Relaxed structures: SrV3O7

In SrV3O7, one V atom in 12 (9-fold site) was replaced by Nb or Bi. All runs used one cell of 44 atoms, in which the atoms and the lattice relaxed.

Nb substituting for V (9-fold site) in SrV3O7 (Pmmn), 1 in 12, spin-polarized, relaxed in r2SCAN:
{"group": "Amm2", "cell": {"a": 10.502, "b": 10.562, "c": 10.895}, "sites": [["Nb", "2a", 0, 0, 0.0563], ["O", "2a", 0, 0, 0.2186], ["O", "2a", 0, 0, 0.6935], ["O", "4c", 0.3004, 0, 0.2937], ["O", "4c", 0.3036, 0, 0.792], ["O", "4e", 0.5, 0.2488, 0.3052], ["O", "8f", 0.1308, 0.1178, 0.4814], ["O", "8f", 0.1342, 0.1196, 0.9778], ["O", "8f", 0.1994, 0.2489, 0.205], ["O", "8f", 0.3702, 0.1316, 0.5185], ["O", "8f", 0.3711, 0.1323, 0.0189], ["Sr", "2b", 0.5, 0, 0.1772], ["Sr", "2b", 0.5, 0, 0.6746], ["Sr", "4d", 0, 0.245, 0.3227], ["V", "2a", 0, 0, 0.5448], ["V", "4c", 0.2671, 0, 0.4385], ["V", "4c", 0.2709, 0, 0.937], ["V", "4e", 0.5, 0.2496, 0.4542], ["V", "8f", 0.2343, 0.2493, 0.5605]]}

Nb substituting for V (9-fold site) in SrV3O7 (Pmmn), 1 in 12, spin-polarized, relaxed in PBEsol:
{"group": "Amm2", "cell": {"a": 10.44, "b": 10.51, "c": 10.892}, "sites": [["Nb", "2a", 0, 0, 0.0542], ["O", "2a", 0, 0, 0.2166], ["O", "2a", 0, 0, 0.6931], ["O", "4c", 0.3024, 0, 0.2943], ["O", "4c", 0.3059, 0, 0.7924], ["O", "4e", 0.5, 0.2483, 0.306], ["O", "8f", 0.1309, 0.1174, 0.4806], ["O", "8f", 0.134, 0.1194, 0.977], ["O", "8f", 0.1975, 0.249, 0.2048], ["O", "8f", 0.37, 0.1319, 0.5195], ["O", "8f", 0.3707, 0.1327, 0.0198], ["Sr", "2b", 0.5, 0, 0.177], ["Sr", "2b", 0.5, 0, 0.6746], ["Sr", "4d", 0, 0.2437, 0.3223], ["V", "2a", 0, 0, 0.5442], ["V", "4c", 0.2682, 0, 0.4393], ["V", "4c", 0.2718, 0, 0.9375], ["V", "4e", 0.5, 0.2495, 0.4551], ["V", "8f", 0.2332, 0.2492, 0.56]]}

Nb substituting for V (9-fold site) in SrV3O7 (Pmmn), 1 in 12, spin-polarized, relaxed in r2SCAN+rVV10:
{"group": "Amm2", "cell": {"a": 10.519, "b": 10.544, "c": 10.496}, "sites": [["Nb", "2a", 0, 0, 0.0619], ["O", "2a", 0, 0, 0.2305], ["O", "2a", 0, 0, 0.7049], ["O", "4c", 0.2936, 0, 0.2847], ["O", "4c", 0.2964, 0, 0.7827], ["O", "4e", 0.5, 0.2496, 0.2934], ["O", "8f", 0.1303, 0.1179, 0.4854], ["O", "8f", 0.134, 0.1194, 0.9816], ["O", "8f", 0.2061, 0.2491, 0.2141], ["O", "8f", 0.3707, 0.1316, 0.5144], ["O", "8f", 0.3717, 0.1323, 0.0151], ["Sr", "2b", 0.5, 0, 0.1771], ["Sr", "2b", 0.5, 0, 0.6746], ["Sr", "4d", 0, 0.2471, 0.3235], ["V", "2a", 0, 0, 0.5501], ["V", "4c", 0.2646, 0, 0.4358], ["V", "4c", 0.2687, 0, 0.9341], ["V", "4e", 0.5, 0.2497, 0.4484], ["V", "8f", 0.2367, 0.2492, 0.5632]]}

Bi substituting for V (9-fold site) in SrV3O7 (Pmmn), 1 in 12, spin-polarized, relaxed in r2SCAN:
{"group": "Amm2", "cell": {"a": 10.618, "b": 10.535, "c": 11.027}, "sites": [["Bi", "2a", 0, 0, 0.0898], ["O", "2a", 0, 0, 0.2766], ["O", "2a", 0, 0, 0.6725], ["O", "4c", 0.3059, 0, 0.2968], ["O", "4c", 0.3069, 0, 0.7926], ["O", "4e", 0.5, 0.2497, 0.8085], ["O", "8f", 0.1343, 0.1188, 0.4815], ["O", "8f", 0.1445, 0.1246, 0.9705], ["O", "8f", 0.1903, 0.2409, 0.196], ["O", "8f", 0.3711, 0.1313, 0.5192], ["O", "8f", 0.3735, 0.132, 0.0203], ["Sr", "2b", 0.5, 0, 0.1766], ["Sr", "2b", 0.5, 0, 0.6743], ["Sr", "4d", 0, 0.2484, 0.3272], ["V", "2a", 0, 0, 0.5267], ["V", "4c", 0.2697, 0, 0.4388], ["V", "4c", 0.2735, 0, 0.9356], ["V", "4e", 0.5, 0.25, 0.4556], ["V", "8f", 0.2353, 0.2498, 0.0559]]}

Bi substituting for V (9-fold site) in SrV3O7 (Pmmn), 1 in 12, spin-polarized, relaxed in PBEsol:
{"group": "Amm2", "cell": {"a": 10.566, "b": 10.468, "c": 11.099}, "sites": [["Bi", "2a", 0, 0, 0.0872], ["O", "2a", 0, 0, 0.2725], ["O", "2a", 0, 0, 0.6725], ["O", "4c", 0.3097, 0, 0.7937], ["O", "4c", 0.31, 0, 0.3008], ["O", "4e", 0.5, 0.2492, 0.3119], ["O", "8f", 0.1353, 0.1181, 0.4799], ["O", "8f", 0.1452, 0.1244, 0.9668], ["O", "8f", 0.1854, 0.2375, 0.1929], ["O", "8f", 0.3713, 0.1318, 0.5222], ["O", "8f", 0.3736, 0.1315, 0.0214], ["Sr", "2b", 0.5, 0, 0.1772], ["Sr", "2b", 0.5, 0, 0.6747], ["Sr", "4d", 0, 0.2447, 0.3268], ["V", "2a", 0, 0, 0.5275], ["V", "4c", 0.2718, 0, 0.4417], ["V", "4c", 0.2747, 0, 0.9357], ["V", "4e", 0.5, 0.2499, 0.4582], ["V", "8f", 0.2339, 0.249, 0.0544]]}

Bi substituting for V (9-fold site) in SrV3O7 (Pmmn), 1 in 12, spin-polarized, relaxed in r2SCAN+rVV10:
{"group": "Amm2", "cell": {"a": 10.651, "b": 10.543, "c": 10.503}, "sites": [["Bi", "2a", 0, 0, 0.1019], ["O", "2a", 0, 0, 0.3013], ["O", "2a", 0, 0, 0.6722], ["O", "4c", 0.2968, 0, 0.2821], ["O", "4c", 0.2974, 0, 0.7842], ["O", "4e", 0.5, 0.2483, 0.7936], ["O", "8f", 0.1365, 0.1209, 0.4827], ["O", "8f", 0.1423, 0.123, 0.9799], ["O", "8f", 0.1997, 0.2462, 0.2091], ["O", "8f", 0.3722, 0.1309, 0.5135], ["O", "8f", 0.374, 0.1328, 0.0164], ["Sr", "2b", 0.5, 0, 0.1762], ["Sr", "2b", 0.5, 0, 0.6749], ["Sr", "4d", 0, 0.2396, 0.8281], ["V", "2a", 0, 0, 0.517], ["V", "4c", 0.2672, 0, 0.4329], ["V", "4c", 0.2703, 0, 0.9355], ["V", "4e", 0.5, 0.2499, 0.4486], ["V", "8f", 0.2386, 0.2488, 0.56]]}
